Relaxed structures: CsRbCu2O4

Films of CsRbCu2O4 with (010) faces were cut to different thicknesses. Each has the bulk's composition, and bare surfaces. Indices refer to the conventional cell of the ordered crystal (Amm2). The in-plane lattice was held at the bulk's, and all atoms relaxed.

The (010) surface of CsRbCu2O4 (Amm2), 5.1 Å film, relaxed in PBEsol (VASP):
16
Lattice="5.4452 0 0 0 11.8648 0 0 0 15.5387" pbc="T T F"
Cs 0 9.092 5.99
Rb 2.723 2.793 6.349
O 1.366 7.136 7.439
O 4.079 7.136 7.439
Cu 0 5.933 7.498
Cu 2.723 5.924 7.497
O 1.356 4.722 7.581
O 4.089 4.722 7.581
Cu 0 0.001 8.041
O 1.356 10.655 7.958
O 4.089 10.655 7.958
Cu 2.723 11.856 8.042
O 1.366 1.204 8.1
O 4.079 1.204 8.1
Rb 2.723 8.725 9.19
Cs 0 3.16 9.549

The (010) surface of CsRbCu2O4 (Amm2), 7.6 Å film, relaxed in PBEsol (VASP):
24
Lattice="5.4452 0 0 0 11.8648 0 0 0 18.0775" pbc="T T F"
Cs 0 9.473 6.45
O 1.351 4.715 6.546
O 4.094 4.715 6.546
Cu 0 5.94 6.563
Cu 2.723 5.92 6.566
Rb 2.723 2.484 6.666
O 1.374 7.142 6.669
O 4.071 7.142 6.669
Cu 0 0 9.039
O 1.39 1.194 9.039
O 4.055 1.194 9.039
Cs 0 3.775 9.039
Rb 2.723 8.102 9.039
O 1.338 10.62 9.039
O 4.108 10.62 9.039
Cu 2.723 11.811 9.039
Rb 2.723 2.484 11.412
O 1.374 7.142 11.408
O 4.071 7.142 11.408
O 1.351 4.715 11.531
O 4.094 4.715 11.531
Cu 0 5.94 11.514
Cu 2.723 5.92 11.511
Cs 0 9.473 11.628

The (010) surface of CsRbCu2O4 (Amm2), 10.2 Å film, relaxed in PBEsol (VASP):
32
Lattice="5.4452 0 0 0 11.8648 0 0 0 20.6162" pbc="T T F"
Cs 0 9.431 6.298
Rb 2.723 2.495 6.595
O 1.349 4.717 6.788
O 4.096 4.717 6.788
Cu 0 5.941 6.811
Cu 2.723 5.919 6.811
O 1.373 7.14 6.91
O 4.072 7.14 6.91
O 1.343 10.637 8.712
O 4.103 10.637 8.712
Cu 0 0.013 8.769
O 1.387 1.205 8.826
O 4.059 1.205 8.826
Cu 2.723 11.828 8.776
Rb 2.723 8.173 9.168
Cs 0 3.719 9.252
Rb 2.723 2.241 11.448
Cs 0 9.652 11.364
Cu 0 5.945 11.847
Cu 2.723 5.896 11.841
O 1.387 7.137 11.79
O 4.059 7.137 11.79
O 1.343 4.705 11.904
O 4.103 4.705 11.904
O 1.373 1.208 13.706
O 4.072 1.208 13.706
Cu 0 0.008 13.806
O 1.349 10.65 13.828
O 4.096 10.65 13.828
Cu 2.723 11.851 13.805
Rb 2.723 8.427 14.022
Cs 0 3.498 14.318

The (010) surface of CsRbCu2O4 (Amm2), 12.7 Å film, relaxed in PBEsol (VASP):
40
Lattice="5.4452 0 0 0 11.8648 0 0 0 23.1549" pbc="T T F"
Cs 0 9.456 6.366
O 1.351 4.712 6.616
O 4.095 4.712 6.616
Rb 2.723 2.481 6.655
Cu 0 5.936 6.653
Cu 2.723 5.915 6.656
O 1.373 7.136 6.773
O 4.072 7.136 6.773
Cu 0 0.001 8.922
O 1.339 10.624 8.863
O 4.106 10.624 8.863
Cu 2.723 11.812 8.928
O 1.39 1.191 8.988
O 4.055 1.191 8.988
Cs 0 3.724 9.092
Rb 2.723 8.157 9.077
Rb 2.723 2.24 11.577
O 1.349 4.741 11.577
O 4.096 4.741 11.577
Cu 2.723 5.937 11.577
Cu 0 5.982 11.577
O 1.384 7.176 11.577
O 4.062 7.176 11.577
Cs 0 9.686 11.577
Cs 0 3.724 14.063
Rb 2.723 8.157 14.078
Cu 0 0.001 14.233
O 1.39 1.191 14.167
O 4.055 1.191 14.167
Cu 2.723 11.812 14.227
O 1.339 10.624 14.292
O 4.106 10.624 14.292
O 1.373 7.136 16.382
O 4.072 7.136 16.382
Rb 2.723 2.481 16.5
O 1.351 4.712 16.539
O 4.095 4.712 16.539
Cu 0 5.936 16.502
Cu 2.723 5.915 16.499
Cs 0 9.456 16.789
